Relaxed structures: Mg2CdZnO4

One point defect at a time was put into Mg2CdZnO4: Zn vacancy; Cd-on-Zn antisite; Zn-on-Cd antisite. The perfect cell has 32 atoms. Its lattice was held, and the atoms relaxed.

Mg2CdZnO4 (P-4m2), relaxed in HSE06:
{"group": "P-4m2", "cell": {"a": 3.313, "c": 9.363}, "sites": [["Cd", "1a", 0, 0, 0], ["Mg", "2f", 0.5, 0.5, 0.267], ["O", "2g", 0, 0.5, 0.382], ["O", "2g", 0, 0.5, 0.8484], ["Zn", "1d", 0, 0, 0.5]]}

A neutral Zn vacancy in Mg2CdZnO4 (P-4m2), 32-atom cell, spin-polarized, relaxed in HSE06:
{"group": "I-4m2", "cell": {"a": 6.627, "c": 18.726}, "sites": [["Cd", "2c", 0, 0.5, 0.25], ["Cd", "2d", 0, 0.5, 0.75], ["Cd", "4e", 0, 0, 0.2563], ["Mg", "16j", 0.2422, 0.2455, 0.1189], ["O", "8i", 0, 0.2406, 0.1794], ["O", "8i", 0, 0.2454, 0.9396], ["O", "8i", 0, 0.2551, 0.6713], ["O", "8i", 0, 0.2982, 0.4326], ["Zn", "2a", 0, 0, 0], ["Zn", "4f", 0, 0.5, 0.5071]]}

A neutral Zn vacancy in Mg2CdZnO4 (P-4m2), 32-atom cell, spin-polarized, relaxed in PBEsol:
{"group": "I-4m2", "cell": {"a": 6.631, "c": 18.635}, "sites": [["Cd", "2a", 0, 0, 0], ["Cd", "2b", 0, 0, 0.5], ["Cd", "4f", 0, 0.5, 0.0039], ["Mg", "16j", 0.2459, 0.2528, 0.8673], ["O", "8i", 0, 0.2141, 0.1857], ["O", "8i", 0, 0.2465, 0.4223], ["O", "8i", 0, 0.2521, 0.6909], ["O", "8i", 0, 0.2564, 0.9273], ["Zn", "2d", 0, 0.5, 0.75], ["Zn", "4e", 0, 0, 0.2534]]}

A neutral Zn vacancy in Mg2CdZnO4 (P-4m2), 32-atom cell, spin-polarized, relaxed in r2SCAN:
{"group": "I-4m2", "cell": {"a": 6.615, "c": 18.741}, "sites": [["Cd", "2c", 0, 0.5, 0.25], ["Cd", "2d", 0, 0.5, 0.75], ["Cd", "4e", 0, 0, 0.2546], ["Mg", "16j", 0.2447, 0.2466, 0.1176], ["O", "8i", 0, 0.2426, 0.1774], ["O", "8i", 0, 0.2469, 0.9404], ["O", "8i", 0, 0.2538, 0.6714], ["O", "8i", 0, 0.2897, 0.435], ["Zn", "2a", 0, 0, 0], ["Zn", "4f", 0, 0.5, 0.5049]]}

A neutral Cd-on-Zn antisite in Mg2CdZnO4 (P-4m2), 32-atom cell, relaxed in HSE06:
{"group": "I-4m2", "cell": {"a": 6.627, "c": 18.726}, "sites": [["Cd", "2b", 0, 0, 0.5], ["Cd", "2c", 0, 0.5, 0.25], ["Cd", "2d", 0, 0.5, 0.75], ["Cd", "4e", 0, 0, 0.2543], ["Mg", "16j", 0.2454, 0.2461, 0.1186], ["O", "8i", 0, 0.2439, 0.1774], ["O", "8i", 0, 0.2494, 0.941], ["O", "8i", 0, 0.2542, 0.6729], ["O", "8i", 0, 0.2676, 0.4347], ["Zn", "2a", 0, 0, 0], ["Zn", "4f", 0, 0.5, 0.5001]]}

A neutral Cd-on-Zn antisite in Mg2CdZnO4 (P-4m2), 32-atom cell, relaxed in PBEsol:
{"group": "I-4m2", "cell": {"a": 6.631, "c": 18.635}, "sites": [["Cd", "2b", 0, 0, 0.5], ["Cd", "2c", 0, 0.5, 0.25], ["Cd", "2d", 0, 0.5, 0.75], ["Cd", "4e", 0, 0, 0.2546], ["Mg", "16j", 0.2453, 0.2459, 0.1184], ["O", "8i", 0, 0.2436, 0.1774], ["O", "8i", 0, 0.2492, 0.9416], ["O", "8i", 0, 0.2546, 0.6726], ["O", "8i", 0, 0.2686, 0.435], ["Zn", "2a", 0, 0, 0], ["Zn", "4f", 0, 0.5, 0.5005]]}

A neutral Cd-on-Zn antisite in Mg2CdZnO4 (P-4m2), 32-atom cell, relaxed in r2SCAN:
{"group": "I-4m2", "cell": {"a": 6.615, "c": 18.741}, "sites": [["Cd", "2b", 0, 0, 0.5], ["Cd", "2c", 0, 0.5, 0.25], ["Cd", "2d", 0, 0.5, 0.75], ["Cd", "4e", 0, 0, 0.2547], ["Mg", "16j", 0.2451, 0.2458, 0.1182], ["O", "8i", 0, 0.2433, 0.1771], ["O", "8i", 0, 0.2493, 0.9414], ["O", "8i", 0, 0.2547, 0.6722], ["O", "8i", 0, 0.2688, 0.4347], ["Zn", "2a", 0, 0, 0], ["Zn", "4f", 0, 0.5, 0.5003]]}

A neutral Zn-on-Cd antisite in Mg2CdZnO4 (P-4m2), 32-atom cell, relaxed in HSE06:
{"group": "I-4m2", "cell": {"a": 6.627, "c": 18.726}, "sites": [["Cd", "2b", 0, 0, 0.5], ["Cd", "4f", 0, 0.5, 0.5006], ["Mg", "16j", 0.2458, 0.2466, 0.1313], ["O", "8i", 0, 0.2324, 0.9307], ["O", "8i", 0, 0.2469, 0.1918], ["O", "8i", 0, 0.2508, 0.4243], ["O", "8i", 0, 0.2546, 0.688], ["Zn", "2a", 0, 0, 0], ["Zn", "2c", 0, 0.5, 0.25], ["Zn", "2d", 0, 0.5, 0.75], ["Zn", "4e", 0, 0, 0.2533]]}

A neutral Zn-on-Cd antisite in Mg2CdZnO4 (P-4m2), 32-atom cell, relaxed in PBEsol:
{"group": "I-4m2", "cell": {"a": 6.631, "c": 18.635}, "sites": [["Cd", "2b", 0, 0, 0.5], ["Cd", "4f", 0, 0.5, 0.501], ["Mg", "16j", 0.2457, 0.2464, 0.1315], ["O", "8i", 0, 0.2311, 0.9307], ["O", "8i", 0, 0.2467, 0.1925], ["O", "8i", 0, 0.2512, 0.4242], ["O", "8i", 0, 0.2547, 0.6885], ["Zn", "2a", 0, 0, 0], ["Zn", "2c", 0, 0.5, 0.25], ["Zn", "2d", 0, 0.5, 0.75], ["Zn", "4e", 0, 0, 0.2535]]}

A neutral Zn-on-Cd antisite in Mg2CdZnO4 (P-4m2), 32-atom cell, relaxed in r2SCAN:
{"group": "I-4m2", "cell": {"a": 6.615, "c": 18.741}, "sites": [["Cd", "2b", 0, 0, 0.5], ["Cd", "4f", 0, 0.5, 0.5007], ["Mg", "16j", 0.2456, 0.2463, 0.1316], ["O", "8i", 0, 0.2311, 0.9304], ["O", "8i", 0, 0.2466, 0.1923], ["O", "8i", 0, 0.251, 0.4237], ["O", "8i", 0, 0.2549, 0.6882], ["Zn", "2a", 0, 0, 0], ["Zn", "2c", 0, 0.5, 0.25], ["Zn", "2d", 0, 0.5, 0.75], ["Zn", "4e", 0, 0, 0.2536]]}
